Relaxed structures: ReCoB

Films of ReCoB with (100) faces were cut to different thicknesses. Each has the bulk's composition, and bare surfaces. The in-plane lattice was held at the bulk's, and all atoms relaxed.

ReCoB (Pnma), relaxed in PBEsol (VASP):
{"group": "Pnma", "cell": {"a": 5.554, "b": 3.275, "c": 6.424}, "sites": [["B", "4c", 0.2305, 0.75, 0.3757], ["Co", "4c", 0.145, 0.25, 0.5565], ["Re", "4c", 0.029, 0.25, 0.1718]]}

The (100) surface of ReCoB (Pnma), 5.6 Å film, relaxed in PBEsol (VASP):
12
Lattice="3.2745 0 0 0 6.4237 0 0 0 18.3366" pbc="T T F"
B 0.819 5.546 6.697
Co 2.456 0.27 6.882
Re 2.456 4.324 7.686
Re 0.819 2.184 8.025
Co 0.819 6.099 8.582
B 2.456 0.848 8.934
B 0.819 4.06 9.403
Co 2.456 2.887 9.755
Re 2.456 5.395 10.312
Re 0.819 1.113 10.65
Co 0.819 3.482 11.454
B 2.456 2.334 11.639

The (100) surface of ReCoB (Pnma), 8.3 Å film, relaxed in PBEsol (VASP):
18
Lattice="3.2745 0 0 0 6.4237 0 0 0 21.1132" pbc="T T F"
B 0.819 5.564 6.72
Co 2.456 0.259 6.936
Re 2.456 4.272 7.646
Re 0.819 2.141 8.001
Co 0.819 6.056 8.633
B 2.456 0.787 8.972
B 0.819 4.042 9.295
Co 2.456 2.821 9.759
Re 2.456 5.321 10.411
Re 0.819 1.103 10.702
Co 0.819 3.603 11.355
B 2.456 2.382 11.818
B 0.819 5.637 12.141
Co 2.456 0.368 12.48
Re 2.456 4.283 13.112
Re 0.819 2.151 13.467
Co 0.819 6.164 14.178
B 2.456 0.86 14.393

The (100) surface of ReCoB (Pnma), 11.1 Å film, relaxed in PBEsol (VASP):
24
Lattice="3.2745 0 0 0 6.4237 0 0 0 23.8898" pbc="T T F"
B 0.819 5.576 6.713
Co 2.456 0.271 6.917
Re 2.456 4.293 7.651
Re 0.819 2.156 8.003
Co 0.819 6.079 8.622
B 2.456 0.808 8.97
B 0.819 4.045 9.298
Co 2.456 2.846 9.77
Re 2.456 5.338 10.389
Re 0.819 1.116 10.703
Co 0.819 3.596 11.384
B 2.456 2.418 11.824
B 0.819 5.63 12.066
Co 2.456 0.384 12.506
Re 2.456 4.328 13.187
Re 0.819 2.126 13.501
Co 0.819 6.058 14.12
B 2.456 0.834 14.591
B 0.819 4.02 14.92
Co 2.456 2.868 15.268
Re 2.456 5.368 15.887
Re 0.819 1.081 16.239
Co 0.819 3.483 16.973
B 2.456 2.364 17.177
